Relaxed structures: NbPt

A uniaxial stress strained NbPt along [001]. Positive strain is tensile. The atoms and the rest of the lattice relaxed, so that the only stress is the imposed one.

NbPt (Pmma), relaxed in optB86b-vdW (VASP):
{"group": "Pmma", "cell": {"a": 4.616, "b": 2.794, "c": 5.019}, "sites": [["Nb", "2e", 0.25, 0, 0.822], ["Pt", "2f", 0.25, 0.5, 0.3262]]}

NbPt (Pmma), relaxed in r2SCAN+D3(BJ) (our DFT code):
{"group": "Pmma", "cell": {"a": 4.602, "b": 2.776, "c": 5.006}, "sites": [["Nb", "2e", 0.25, 0, 0.8216], ["Pt", "2f", 0.25, 0.5, 0.3266]]}

NbPt (Pmma), -1.6% uniaxial strain along [001], relaxed in r2SCAN (our DFT code):
{"group": "Pmma", "cell": {"a": 4.648, "b": 2.8, "c": 4.951}, "sites": [["Nb", "2e", 0.25, 0, 0.8201], ["Pt", "2f", 0.25, 0.5, 0.3251]]}

NbPt (Pmma), -1.6% uniaxial strain along [001], relaxed in PBEsol (our DFT code):
{"group": "Pmma", "cell": {"a": 4.615, "b": 2.785, "c": 4.915}, "sites": [["Nb", "2e", 0.25, 0, 0.8212], ["Pt", "2f", 0.25, 0.5, 0.3259]]}

NbPt (Pmma), -1.6% uniaxial strain along [001], relaxed in SG4 (VASP):
{"group": "Pmma", "cell": {"a": 4.612, "b": 2.781, "c": 4.909}, "sites": [["Nb", "2e", 0.25, 0, 0.821], ["Pt", "2f", 0.25, 0.5, 0.326]]}

NbPt (Pmma), -1.6% uniaxial strain along [001], relaxed in r2SCAN+D3(BJ) (our DFT code):
{"group": "Pmma", "cell": {"a": 4.625, "b": 2.786, "c": 4.927}, "sites": [["Nb", "2e", 0.25, 0, 0.8207], ["Pt", "2f", 0.25, 0.5, 0.3255]]}

NbPt (Pmma), -1.6% uniaxial strain along [001], relaxed in HSE06 (our DFT code):
{"group": "Pmma", "cell": {"a": 4.638, "b": 2.775, "c": 4.941}, "sites": [["Nb", "2e", 0.25, 0, 0.8191], ["Pt", "2f", 0.25, 0.5, 0.3249]]}

NbPt (Pmma), -0.8% uniaxial strain along [001], relaxed in r2SCAN (our DFT code):
{"group": "Pmma", "cell": {"a": 4.636, "b": 2.794, "c": 4.992}, "sites": [["Nb", "2e", 0.25, 0, 0.8206], ["Pt", "2f", 0.25, 0.5, 0.3257]]}

NbPt (Pmma), -0.8% uniaxial strain along [001], relaxed in PBEsol (our DFT code):
{"group": "Pmma", "cell": {"a": 4.604, "b": 2.779, "c": 4.955}, "sites": [["Nb", "2e", 0.25, 0, 0.8216], ["Pt", "2f", 0.25, 0.5, 0.3265]]}

NbPt (Pmma), -0.8% uniaxial strain along [001], relaxed in SG4 (VASP):
{"group": "Pmma", "cell": {"a": 4.601, "b": 2.775, "c": 4.949}, "sites": [["Nb", "2e", 0.25, 0, 0.8215], ["Pt", "2f", 0.25, 0.5, 0.3266]]}

NbPt (Pmma), -0.8% uniaxial strain along [001], relaxed in r2SCAN+D3(BJ) (our DFT code):
{"group": "Pmma", "cell": {"a": 4.614, "b": 2.781, "c": 4.967}, "sites": [["Nb", "2e", 0.25, 0, 0.8212], ["Pt", "2f", 0.25, 0.5, 0.3261]]}

NbPt (Pmma), -0.8% uniaxial strain along [001], relaxed in HSE06 (our DFT code):
{"group": "Pmma", "cell": {"a": 4.628, "b": 2.769, "c": 4.981}, "sites": [["Nb", "2e", 0.25, 0, 0.8195], ["Pt", "2f", 0.25, 0.5, 0.3257]]}

NbPt (Pmma), +0.8% uniaxial strain along [001], relaxed in r2SCAN (our DFT code):
{"group": "Pmma", "cell": {"a": 4.612, "b": 2.784, "c": 5.072}, "sites": [["Nb", "2e", 0.25, 0, 0.8215], ["Pt", "2f", 0.25, 0.5, 0.3268]]}

NbPt (Pmma), +0.8% uniaxial strain along [001], relaxed in PBEsol (our DFT code):
{"group": "Pmma", "cell": {"a": 4.581, "b": 2.769, "c": 5.035}, "sites": [["Nb", "2e", 0.25, 0, 0.8225], ["Pt", "2f", 0.25, 0.5, 0.3276]]}

NbPt (Pmma), +0.8% uniaxial strain along [001], relaxed in SG4 (VASP):
{"group": "Pmma", "cell": {"a": 4.578, "b": 2.765, "c": 5.029}, "sites": [["Nb", "2e", 0.25, 0, 0.8223], ["Pt", "2f", 0.25, 0.5, 0.3278]]}

NbPt (Pmma), +0.8% uniaxial strain along [001], relaxed in r2SCAN+D3(BJ) (our DFT code):
{"group": "Pmma", "cell": {"a": 4.59, "b": 2.771, "c": 5.047}, "sites": [["Nb", "2e", 0.25, 0, 0.8221], ["Pt", "2f", 0.25, 0.5, 0.3272]]}

NbPt (Pmma), +0.8% uniaxial strain along [001], relaxed in HSE06 (our DFT code):
{"group": "Pmma", "cell": {"a": 4.604, "b": 2.759, "c": 5.062}, "sites": [["Nb", "2e", 0.25, 0, 0.8204], ["Pt", "2f", 0.25, 0.5, 0.3274]]}

NbPt (Pmma), +1.6% uniaxial strain along [001], relaxed in r2SCAN (our DFT code):
{"group": "Pmma", "cell": {"a": 4.6, "b": 2.78, "c": 5.112}, "sites": [["Nb", "2e", 0.25, 0, 0.8219], ["Pt", "2f", 0.25, 0.5, 0.3273]]}

NbPt (Pmma), +1.6% uniaxial strain along [001], relaxed in PBEsol (our DFT code):
{"group": "Pmma", "cell": {"a": 4.57, "b": 2.765, "c": 5.075}, "sites": [["Nb", "2e", 0.25, 0, 0.8228], ["Pt", "2f", 0.25, 0.5, 0.328]]}

NbPt (Pmma), +1.6% uniaxial strain along [001], relaxed in SG4 (VASP):
{"group": "Pmma", "cell": {"a": 4.567, "b": 2.761, "c": 5.068}, "sites": [["Nb", "2e", 0.25, 0, 0.8227], ["Pt", "2f", 0.25, 0.5, 0.3284]]}

NbPt (Pmma), +1.6% uniaxial strain along [001], relaxed in optB86b-vdW (VASP):
{"group": "Pmma", "cell": {"a": 4.593, "b": 2.784, "c": 5.099}, "sites": [["Nb", "2e", 0.25, 0, 0.8229], ["Pt", "2f", 0.25, 0.5, 0.3273]]}

NbPt (Pmma), +1.6% uniaxial strain along [001], relaxed in r2SCAN+D3(BJ) (our DFT code):
{"group": "Pmma", "cell": {"a": 4.579, "b": 2.767, "c": 5.087}, "sites": [["Nb", "2e", 0.25, 0, 0.8225], ["Pt", "2f", 0.25, 0.5, 0.3277]]}

NbPt (Pmma), +1.6% uniaxial strain along [001], relaxed in HSE06 (our DFT code):
{"group": "Pmma", "cell": {"a": 4.592, "b": 2.755, "c": 5.102}, "sites": [["Nb", "2e", 0.25, 0, 0.8209], ["Pt", "2f", 0.25, 0.5, 0.3283]]}

NbPt (Pmma), +1.6% uniaxial strain along [001], other dimensions held, relaxed in r2SCAN (our DFT code):
{"group": "Pmma", "cell": {"a": 4.624, "b": 2.789, "c": 5.112}, "sites": [["Nb", "2e", 0.25, 0, 0.8213], ["Pt", "2f", 0.25, 0.5, 0.3269]]}

NbPt (Pmma), +1.6% uniaxial strain along [001], other dimensions held, relaxed in PBEsol (our DFT code):
{"group": "Pmma", "cell": {"a": 4.592, "b": 2.774, "c": 5.075}, "sites": [["Nb", "2e", 0.25, 0, 0.8222], ["Pt", "2f", 0.25, 0.5, 0.3277]]}

NbPt (Pmma), +1.6% uniaxial strain along [001], other dimensions held, relaxed in SG4 (VASP):
{"group": "Pmma", "cell": {"a": 4.589, "b": 2.77, "c": 5.068}, "sites": [["Nb", "2e", 0.25, 0, 0.8221], ["Pt", "2f", 0.25, 0.5, 0.328]]}

NbPt (Pmma), +1.6% uniaxial strain along [001], other dimensions held, relaxed in r2SCAN+D3(BJ) (our DFT code):
{"group": "Pmma", "cell": {"a": 4.601, "b": 2.776, "c": 5.087}, "sites": [["Nb", "2e", 0.25, 0, 0.8219], ["Pt", "2f", 0.25, 0.5, 0.3273]]}

NbPt (Pmma), +1.6% uniaxial strain along [001], other dimensions held, relaxed in HSE06 (our DFT code):
{"group": "Pmma", "cell": {"a": 4.616, "b": 2.764, "c": 5.102}, "sites": [["Nb", "2e", 0.25, 0, 0.8201], ["Pt", "2f", 0.25, 0.5, 0.3277]]}
